K4Ge2S3Se3 (Cm)

This crystal was derived from Rb4Ge2S3Se3 (Cm; itself made from Rb2GeSe3 by substitution) by replacing Rb by K.

The geometry is from PBEsol (GPAW, 500 eV cutoff) under symmetry constraints. Single-point runs followed with the hybrid HSE06@PBE (GPAW). Values from the machine-learned potential PET-OMAD-S follow a separate relaxation.

Computing times, on virtual CPUs of a shared server
Method | k-points | One run
PBEsol (GPAW) | 5×5×4 | 5.6 min on 2 CPUs
HSE06@PBE (GPAW) | 3×3×2 | 2.5 min on 4 CPUs
PET-OMAD-S | n/a | under 1 s on 1 CPU
One run is the wall time to compute the 12-atom cell from scratch, at fixed geometry with those k-points, plus any analysis of its bands, orbitals and charges, which differs between methods.

The HSE06@PBE k-mesh misses a band edge, which was reached by a step of 0.16 eV along the PBEsol bands. The formation energy's elemental references include the S8 molecule.

data_K4Ge2S3Se3
_symmetry_space_group_name_H-M 'Cm'
_symmetry_Int_Tables_number 8
_cell_length_a 13.4
_cell_length_b 6.719
_cell_length_c 9.599
_cell_angle_alpha 90
_cell_angle_beta 125.57
_cell_angle_gamma 90
loop_
_atom_site_label
_atom_site_fract_x
_atom_site_fract_y
_atom_site_fract_z
S1 0.6977 0 0.7711
S2 0.4952 0.2476 0.0016
Ge1 0.1171 0 0.1841
Ge2 0.8766 0 0.8153
Se1 0.3038 0 0.2223
Se2 0.1136 0 0.4213
Se3 0.8892 0 0.5855
K1 0.194 0 0.8174
K2 0.8079 0 0.1694
K3 0.4199 0 0.6335
K4 0.5898 0 0.3767

At 0 K, PET-OMAD-S finds almost no stiffness against one strain.

Band gap (eV): PBEsol gives 1.70, HSE06@PBE gives 2.71
Formation energy (eV/atom): PBEsol gives −0.906, PET-OMAD-S gives −0.904
Volume per atom (Å³): PBEsol gives 29.29, PET-OMAD-S gives 29.38
Harmonic-mean electron mass (m_e): PBEsol gives 0.917

In PBEsol the gap is indirect; the valence edge is mainly Se p; the conduction edge is mainly Ge s and S p. Local-orbital PBE in the program CP2K disagrees on the volume per atom, giving 31.77 Å³.